Cubic MgTm4Fe from first principles

The starting structure is that of MgPr4Co (F-43m), with Pr replaced by Tm, and Co replaced by Fe.

Method
VASP relaxed the atoms and the lattice in PBE, with PBE PAW potentials (Mg, Fe_pv, Tm_3), a 520 eV cutoff, Gaussian smearing of 0.1 eV and 4×4×4 k-points along the computed cell's own vectors. The spins are collinear and spin–orbit coupling is left out, so no moment has an orbital part. An atom's moment is the part within a sphere round it, so the atoms' moments needn't add up to the cell's.

Computing times, on virtual CPUs of a shared Intel Xeon server
Method | k-points | Work | Runs | Total CPU time
PBE (VASP) | 4×4×4 | 1 cell of 24 atoms, relaxed | 4 | 8.1 h
A total includes any relaxation, mostly from another method's geometry, and further runs for band edges, spin states, other properties or references, whose cells and meshes can differ.

The 4f electrons of Tm are frozen in the core, as in Tm³⁺, so no computed moment includes theirs. By Hund's rules the free ion has 7 μB, from spin and orbit together, and a crystal's field can lower that. The PBE formation energy is against the pure elements, each relaxed by the same method, and has no fitted corrections. In a test on known compounds, such values lay typically 0.05 eV per atom from measured enthalpies, and over 0.18 in one case of ten. It doesn't show whether the crystal is stable against other compounds.

Structure
The crystal is cubic (F-43m). Its 24-atom cell in fractional coordinates:
a, b, c = 9.453, 9.453, 9.453 Å; α, β, γ = 60°, 60°, 60°
Mg 0.5123 0.8292 0.8292
Mg 0.8292 0.8292 0.8292
Mg 0.8292 0.8292 0.5123
Mg 0.8292 0.5123 0.8292
Fe 0.3881 0.8357 0.3881
Fe 0.8357 0.3881 0.3881
Fe 0.3881 0.3881 0.3881
Fe 0.3881 0.3881 0.8357
Tm 0.5924 0.5924 0.5924
Tm 0.1906 0.1906 0.8094
Tm 0.2229 0.5924 0.5924
Tm 0.1906 0.8094 0.8094
Tm 0.1906 0.8094 0.1906
Tm 0.0636 0.4364 0.0636
Tm 0.4364 0.0636 0.4364
Tm 0.0636 0.0636 0.4364
Tm 0.8094 0.8094 0.1906
Tm 0.0636 0.4364 0.4364
Tm 0.5924 0.2229 0.5924
Tm 0.4364 0.4364 0.0636
Tm 0.8094 0.1906 0.8094
Tm 0.8094 0.1906 0.1906
Tm 0.4364 0.0636 0.0636
Tm 0.5924 0.5924 0.2229

Spin moments in μB, without the 4f electrons of Tm, in the same order of atoms:
PBE: 0.00 0.00 0.00 0.00 0.00 0.00 0.00 0.00 0.00 0.00 0.00 0.00 0.00 0.00 0.00 0.00 0.00 0.00 0.00 0.00 0.00 0.00 0.00 0.00

Results
Property | Method and value
Net spin moment of the 24-atom cell, without the 4f electrons of Tm | PBE gives 0.00 μB
Formation energy | PBE gives −0.045 eV/atom
Volume | PBE gives 24.89 Å³ per atom

In PBE the state given has no atom with a moment of 0.1 μB or more, and no gap or one of under 0.1 eV. Its spins started with sizes of 3 μB on Fe. The crystal was first relaxed from a start with parallel spins, and two other patterns of signs were then tried at that geometry. Both ended with much the same moments as the first. An order that wasn't tried may lie lower. The relaxation kept the symmetry of the atoms and their starting spins. Any distortions of under 0.02 Å were then averaged out.